Relaxed structures: NiTiO3

In NiTiO3, one Ti atom in 8 was replaced by Fe, Ga or Hf. All runs used one cell of 40 atoms, in which the atoms and the lattice relaxed.

Fe substituting for Ti in NiTiO3 (R-3), 1 in 8, spin-polarized, not the ground state, relaxed in r2SCAN:
{"group": "R3", "cell": {"a": 10.032, "c": 13.695}, "sites": [["Fe", "3a", 0, 0, 0.6461], ["Ni", "3a", 0, 0, 0.1503], ["Ni", "3a", 0, 0, 0.8482], ["Ni", "9b", 0.0014, 0.501, 0.1516], ["Ni", "9b", 0.1666, 0.8322, 0.1832], ["O", "9b", 0.0024, 0.1562, 0.7474], ["O", "9b", 0.0072, 0.6579, 0.7474], ["O", "9b", 0.0091, 0.1835, 0.0803], ["O", "9b", 0.0161, 0.34, 0.5855], ["O", "9b", 0.0176, 0.8393, 0.585], ["O", "9b", 0.1572, 0.1502, 0.2529], ["O", "9b", 0.16, 0.6765, 0.5858], ["O", "9b", 0.1732, 0.4902, 0.0806], ["Ti", "3a", 0, 0, 0.3568], ["Ti", "9b", 0.0006, 0.5001, 0.6436], ["Ti", "9b", 0.0026, 0.5014, 0.3561]]}

Fe substituting for Ti in NiTiO3 (R-3), 1 in 8, spin-polarized, not the ground state, relaxed in PBEsol:
{"group": "R3", "cell": {"a": 9.95, "c": 13.546}, "sites": [["Fe", "3a", 0, 0, 0.6546], ["Ni", "3a", 0, 0, 0.1509], ["Ni", "3a", 0, 0, 0.8491], ["Ni", "9b", 0.0035, 0.5032, 0.1522], ["Ni", "9b", 0.1674, 0.8308, 0.1826], ["O", "9b", 0.0057, 0.6567, 0.7483], ["O", "9b", 0.0075, 0.1818, 0.0799], ["O", "9b", 0.0117, 0.8428, 0.5869], ["O", "9b", 0.0153, 0.3377, 0.5841], ["O", "9b", 0.1528, 0.0015, 0.7471], ["O", "9b", 0.1571, 0.152, 0.2517], ["O", "9b", 0.1599, 0.6777, 0.5846], ["O", "9b", 0.1713, 0.4898, 0.0806], ["Ti", "3a", 0, 0, 0.3551], ["Ti", "9b", 0.0009, 0.4991, 0.6444], ["Ti", "9b", 0.0057, 0.5038, 0.3543]]}

Ga substituting for Ti in NiTiO3 (R-3), 1 in 8, spin-polarized, not the ground state, relaxed in r2SCAN:
{"group": "R3", "cell": {"a": 10.028, "c": 13.671}, "sites": [["Ga", "3a", 0, 0, 0.6392], ["Ni", "3a", 0, 0, 0.1505], ["Ni", "3a", 0, 0, 0.8468], ["Ni", "9b", 0.0016, 0.5005, 0.1522], ["Ni", "9b", 0.166, 0.8326, 0.1834], ["O", "9b", 0.001, 0.1552, 0.7477], ["O", "9b", 0.007, 0.658, 0.7478], ["O", "9b", 0.0095, 0.1833, 0.0804], ["O", "9b", 0.0158, 0.3394, 0.5857], ["O", "9b", 0.0187, 0.8359, 0.5842], ["O", "9b", 0.1574, 0.1497, 0.2531], ["O", "9b", 0.1609, 0.6761, 0.5855], ["O", "9b", 0.1731, 0.4904, 0.0813], ["Ti", "3a", 0, 0, 0.357], ["Ti", "9b", 0.0018, 0.5013, 0.6437], ["Ti", "9b", 0.0043, 0.5017, 0.3572]]}

Ga substituting for Ti in NiTiO3 (R-3), 1 in 8, spin-polarized, not the ground state, relaxed in PBEsol:
{"group": "R3", "cell": {"a": 9.988, "c": 13.515}, "sites": [["Ga", "3a", 0, 0, 0.6383], ["Ni", "3a", 0, 0, 0.1519], ["Ni", "3a", 0, 0, 0.8461], ["Ni", "9b", 0.0004, 0.5005, 0.8488], ["Ni", "9b", 0.0012, 0.5004, 0.153], ["O", "9b", 0.0002, 0.1549, 0.7487], ["O", "9b", 0.0055, 0.6572, 0.7485], ["O", "9b", 0.0098, 0.1818, 0.0813], ["O", "9b", 0.0147, 0.3378, 0.585], ["O", "9b", 0.017, 0.8332, 0.5833], ["O", "9b", 0.1569, 0.1509, 0.2523], ["O", "9b", 0.1625, 0.6767, 0.5849], ["O", "9b", 0.1715, 0.4899, 0.0821], ["Ti", "3a", 0, 0, 0.3564], ["Ti", "9b", 0.0018, 0.5015, 0.6443], ["Ti", "9b", 0.0037, 0.5012, 0.3569]]}

Hf substituting for Ti in NiTiO3 (R-3), 1 in 8, spin-polarized, not the ground state, relaxed in r2SCAN:
{"group": "R3", "cell": {"a": 10.118, "c": 13.749}, "sites": [["Hf", "3a", 0, 0, 0.6418], ["Ni", "3a", 0, 0, 0.1509], ["Ni", "3a", 0, 0, 0.8513], ["Ni", "9b", 0.0025, 0.502, 0.849], ["Ni", "9b", 0.1674, 0.3356, 0.4837], ["O", "9b", 0.0075, 0.6566, 0.7472], ["O", "9b", 0.0105, 0.1827, 0.0807], ["O", "9b", 0.0117, 0.1627, 0.7482], ["O", "9b", 0.0161, 0.3405, 0.5866], ["O", "9b", 0.0191, 0.8296, 0.5838], ["O", "9b", 0.1571, 0.1484, 0.2528], ["O", "9b", 0.161, 0.6736, 0.5871], ["O", "9b", 0.1748, 0.4911, 0.081], ["Ti", "3a", 0, 0, 0.3566], ["Ti", "9b", 0.166, 0.3345, 0.9766], ["Ti", "9b", 0.1676, 0.8282, 0.6899]]}

Hf substituting for Ti in NiTiO3 (R-3), 1 in 8, spin-polarized, not the ground state, relaxed in PBEsol:
{"group": "R3", "cell": {"a": 10.076, "c": 13.572}, "sites": [["Hf", "3a", 0, 0, 0.6414], ["Ni", "3a", 0, 0, 0.152], ["Ni", "3a", 0, 0, 0.8499], ["Ni", "9b", 0.0025, 0.5015, 0.8479], ["Ni", "9b", 0.1677, 0.3361, 0.4847], ["O", "9b", 0.0059, 0.656, 0.748], ["O", "9b", 0.0104, 0.1624, 0.7488], ["O", "9b", 0.0111, 0.1815, 0.0816], ["O", "9b", 0.0153, 0.3391, 0.5859], ["O", "9b", 0.0178, 0.8274, 0.5832], ["O", "9b", 0.1565, 0.1497, 0.2521], ["O", "9b", 0.1624, 0.674, 0.5861], ["O", "9b", 0.1731, 0.4908, 0.082], ["Ti", "3a", 0, 0, 0.3559], ["Ti", "9b", 0.1663, 0.3347, 0.9773], ["Ti", "9b", 0.1679, 0.8282, 0.6894]]}

Hf substituting for Ti in NiTiO3 (R-3), 1 in 8, spin-polarized, not the ground state, relaxed in HSE06:
{"group": "R3", "cell": {"a": 10.118, "c": 13.808}, "sites": [["Hf", "3a", 0, 0, 0.6424], ["Ni", "3a", 0, 0, 0.1501], ["Ni", "3a", 0, 0, 0.8522], ["Ni", "9b", 0.0026, 0.5024, 0.8498], ["Ni", "9b", 0.1673, 0.3354, 0.483], ["O", "9b", 0.0092, 0.6571, 0.7462], ["O", "9b", 0.01, 0.1839, 0.0799], ["O", "9b", 0.0134, 0.1636, 0.7475], ["O", "9b", 0.0171, 0.3421, 0.5876], ["O", "9b", 0.0206, 0.8306, 0.5842], ["O", "9b", 0.1575, 0.1472, 0.2537], ["O", "9b", 0.1597, 0.673, 0.5882], ["O", "9b", 0.1751, 0.0183, 0.4133], ["Ti", "3a", 0, 0, 0.356], ["Ti", "9b", 0.166, 0.3346, 0.9771], ["Ti", "9b", 0.1677, 0.828, 0.6892]]}
